Relaxed structures: Nb4Mn3Fe

One point defect at a time was put into Nb4Mn3Fe: Mn vacancy (site 1 of 2); Nb vacancy (next to 8 Mn); H interstitial. The perfect cell has 32 atoms. Its lattice was held, and the atoms relaxed.

Nb4Mn3Fe (Pmmm), spin-polarized, relaxed in r2SCAN:
{"group": "Pmmm", "cell": {"a": 3.056, "b": 4.331, "c": 8.629}, "sites": [["Fe", "1h", 0.5, 0.5, 0.5], ["Mn", "1f", 0.5, 0.5, 0], ["Mn", "2s", 0.5, 0, 0.2495], ["Nb", "1a", 0, 0, 0], ["Nb", "1c", 0, 0, 0.5], ["Nb", "2r", 0, 0.5, 0.2487]]}

A neutral Mn vacancy (site 1 of 2) in Nb4Mn3Fe (Pmmm), 32-atom cell, spin-polarized, relaxed in r2SCAN:
{"group": "Fmmm", "cell": {"a": 8.663, "b": 12.225, "c": 17.259}, "sites": [["Fe", "8c", 0, 0.25, 0.25], ["Fe", "8i", 0, 0, 0.2499], ["Mn", "4b", 0, 0, 0.5], ["Mn", "8h", 0, 0.2476, 0.5], ["Mn", "16j", 0.25, 0.25, 0.1247], ["Mn", "16n", 0.2483, 0, 0.3744], ["Nb", "16k", 0.25, 0.1254, 0.25], ["Nb", "16m", 0, 0.1229, 0.1217], ["Nb", "16m", 0, 0.1259, 0.3762], ["Nb", "16o", 0.2458, 0.123, 0]]}

A neutral Mn vacancy (site 1 of 2) in Nb4Mn3Fe (Pmmm), 32-atom cell, spin-polarized, relaxed in PBEsol:
{"group": "Fmmm", "cell": {"a": 8.566, "b": 12.122, "c": 17.084}, "sites": [["Fe", "8c", 0, 0.25, 0.25], ["Fe", "8i", 0, 0, 0.2499], ["Mn", "4b", 0, 0, 0.5], ["Mn", "8h", 0, 0.2474, 0.5], ["Mn", "16j", 0.25, 0.25, 0.1258], ["Mn", "16n", 0.2481, 0, 0.3734], ["Nb", "16k", 0.25, 0.1253, 0.25], ["Nb", "16m", 0, 0.1226, 0.1215], ["Nb", "16m", 0, 0.1259, 0.3762], ["Nb", "16o", 0.2455, 0.1229, 0]]}

A neutral Nb vacancy (next to 8 Mn) in Nb4Mn3Fe (Pmmm), 32-atom cell, spin-polarized, relaxed in r2SCAN (doubtful):
{"group": "Fmmm", "cell": {"a": 8.663, "b": 12.225, "c": 17.259}, "sites": [["Fe", "16k", 0.25, 0.1233, 0.25], ["Mn", "16m", 0, 0.1243, 0.3756], ["Mn", "16m", 0, 0.1278, 0.1283], ["Mn", "16o", 0.2459, 0.1269, 0.5], ["Nb", "4b", 0, 0, 0.5], ["Nb", "8c", 0, 0.25, 0.25], ["Nb", "8h", 0, 0.2404, 0], ["Nb", "8i", 0, 0, 0.2527], ["Nb", "16j", 0.25, 0.25, 0.1244], ["Nb", "16n", 0.2388, 0, 0.1203]]}

A neutral Nb vacancy (next to 8 Mn) in Nb4Mn3Fe (Pmmm), 32-atom cell, spin-polarized, relaxed in PBEsol:
{"group": "Fmmm", "cell": {"a": 8.566, "b": 12.122, "c": 17.084}, "sites": [["Fe", "16k", 0.25, 0.1233, 0.25], ["Mn", "16m", 0, 0.1242, 0.374], ["Mn", "16m", 0, 0.127, 0.1289], ["Mn", "16o", 0.2442, 0.1269, 0.5], ["Nb", "4b", 0, 0, 0.5], ["Nb", "8c", 0, 0.25, 0.25], ["Nb", "8h", 0, 0.2407, 0], ["Nb", "8i", 0, 0, 0.2521], ["Nb", "16j", 0.25, 0.25, 0.1237], ["Nb", "16n", 0.2398, 0, 0.119]]}

A neutral H interstitial in Nb4Mn3Fe (Pmmm), 32-atom cell, spin-polarized, relaxed in r2SCAN:
33
Lattice="-6.1126 4.3313 0 6.1126 4.3313 0 0 -4.3313 -8.6293" pbc="T T T"
Nb -0.004 -4.303 -8.611
Mn -1.522 -2.138 -8.596
Mn 1.528 -2.139 -8.6
Nb -3.052 0.028 -8.611
Nb 0.003 0.026 -8.597
Nb 3.053 0.026 -8.597
Mn -1.534 2.193 -8.596
Mn 1.528 2.187 -8.604
Nb -0.011 -2.129 -6.459
Mn -1.53 0.02 -6.452
Mn 4.586 0.02 -6.452
Nb -3.046 2.203 -6.459
Nb -0.005 2.185 -6.46
Nb 3.061 2.185 -6.46
Mn 1.528 4.287 -6.528
Mn 1.528 0.028 -6.441
H -4.584 1.115 -5.34
Nb -3.052 0.026 -4.277
Nb -0.013 0.049 -4.277
Nb 3.069 0.049 -4.277
Fe -1.538 2.209 -4.278
Fe 1.528 2.185 -4.293
Fe 4.594 2.209 -4.278
Nb -0.004 4.357 -4.277
Fe -4.584 2.322 -4.17
Mn -1.535 0.035 -2.122
Mn 1.528 0.045 -2.111
Nb -3.049 2.198 -2.101
Nb 0.004 2.204 -2.115
Nb 3.052 2.204 -2.115
Mn -1.522 4.366 -2.122
Mn 1.528 4.365 -2.121
Nb -0.007 6.529 -2.101

A neutral H interstitial in Nb4Mn3Fe (Pmmm), 32-atom cell, spin-polarized, relaxed in PBEsol:
33
Lattice="-6.0612 4.2832 0 6.0612 4.2832 0 0 -4.2832 -8.5422" pbc="T T T"
Nb -0.006 -4.256 -8.526
Mn -1.51 -2.117 -8.513
Mn 1.515 -2.116 -8.516
Nb -3.025 0.027 -8.526
Nb 0.003 0.02 -8.508
Nb 3.027 0.02 -8.508
Mn -1.521 2.166 -8.513
Mn 1.515 2.158 -8.521
Mn 1.515 4.218 -6.464
Nb -0.001 -2.112 -6.386
Mn -1.517 0.018 -6.375
Mn 1.515 0.029 -6.361
Mn 4.548 0.018 -6.375
Nb -3.03 2.171 -6.386
Nb -0.01 2.156 -6.393
Nb 3.041 2.156 -6.393
H -4.546 1.131 -5.274
Fe 1.515 2.155 -4.254
Nb -3.035 0.029 -4.242
Nb -0.017 0.048 -4.234
Nb 3.047 0.048 -4.234
Fe -1.522 2.185 -4.232
Fe 4.552 2.185 -4.232
Nb 0.005 4.312 -4.242
Fe -4.546 2.323 -4.106
Mn -1.521 0.035 -2.113
Mn 1.515 0.052 -2.1
Nb -3.023 2.173 -2.083
Nb 0.005 2.182 -2.099
Nb 3.026 2.182 -2.099
Mn -1.51 4.319 -2.113
Mn 1.515 4.317 -2.113
Nb -0.007 6.456 -2.083
